Relaxed structures: Ru2PtNi

Films of Ru2PtNi with (010) faces were cut to different thicknesses. Each has the bulk's composition, and bare surfaces. Indices refer to the conventional cell of the ordered crystal (C2/m). On the hexagonal axes of the simpler crystal in which Ni and Pt aren't told apart, (010) is of the type {11-20}. The in-plane lattice was held at the bulk's, and all atoms relaxed.

The (010) surface of Ru2PtNi (C2/m), 4.0 Å film, relaxed in PBE:
12
Lattice="4.603 -0.0029 0 -1.6029 8.7617 0 0 0 15.6932" pbc="T T F"
Pt 1.5 4.379 6.501
Ru 3.104 2.24 6.643
Ru -0.104 6.518 6.643
Ni 0 0 6.659
Pt 2.302 -0.001 7.847
Ru 0.752 2.179 7.847
Ni -0.801 4.381 7.847
Ru 2.248 6.58 7.847
Ni 0 0 9.034
Ru 3.104 2.24 9.05
Ru -0.104 6.518 9.05
Pt 1.5 4.379 9.192

The (010) surface of Ru2PtNi (C2/m), 5.4 Å film, relaxed in PBE:
16
Lattice="4.603 -0.0029 0 -1.6029 8.7617 0 0 0 17.0399" pbc="T T F"
Ni 0 0 6.614
Pt 1.5 4.379 6.603
Ru 3.083 2.282 6.707
Ru -0.083 6.477 6.707
Pt 2.302 -0.001 7.549
Ru 0.714 2.165 7.772
Ru 2.286 6.593 7.772
Ni -0.801 4.381 7.92
Ni 0 0 9.12
Ru 3.087 2.213 9.268
Ru -0.087 6.546 9.268
Pt 1.5 4.379 9.491
Ru 0.718 2.096 10.333
Ru 2.282 6.663 10.333
Pt 2.302 -0.001 10.437
Ni -0.801 4.381 10.426

The (010) surface of Ru2PtNi (C2/m), 6.7 Å film, relaxed in PBE:
20
Lattice="4.603 -0.0029 0 -1.6029 8.7617 0 0 0 18.3865" pbc="T T F"
Pt 1.5 4.379 6.544
Ni 0 0 6.683
Ru 3.091 2.242 6.666
Ru -0.091 6.516 6.666
Pt 2.302 -0.001 7.705
Ru 0.726 2.151 7.797
Ru 2.274 6.608 7.797
Ni -0.801 4.381 7.864
Ni 0 0 9.193
Ru 3.104 2.205 9.193
Pt 1.5 4.379 9.193
Ru -0.104 6.554 9.193
Ni -0.801 4.381 10.522
Ru 0.726 2.151 10.589
Ru 2.274 6.608 10.589
Pt 2.302 -0.001 10.682
Ni 0 0 11.704
Ru 3.091 2.242 11.721
Ru -0.091 6.516 11.721
Pt 1.5 4.379 11.843

The (010) surface of Ru2PtNi (C2/m), 8.1 Å film, relaxed in PBE:
24
Lattice="4.603 -0.0029 0 -1.6029 8.7617 0 0 0 19.7331" pbc="T T F"
Pt 1.5 4.379 6.545
Ni 0 0 6.667
Ru 3.071 2.247 6.694
Ru -0.071 6.512 6.694
Pt 2.302 -0.001 7.674
Ru 0.716 2.16 7.788
Ru 2.285 6.599 7.788
Ni -0.801 4.381 7.876
Ni 0 0 9.181
Ru 3.095 2.241 9.243
Pt 1.5 4.379 9.234
Ru -0.094 6.518 9.243
Pt 2.302 -0.001 10.499
Ru 0.707 2.137 10.49
Ru 2.293 6.622 10.49
Ni -0.801 4.381 10.552
Ni 0 0 11.857
Ru 3.086 2.218 11.945
Ru -0.086 6.541 11.945
Pt 1.5 4.379 12.059
Ru 0.731 2.131 13.039
Ru 2.269 6.628 13.039
Ni -0.801 4.381 13.067
Pt 2.302 -0.001 13.188
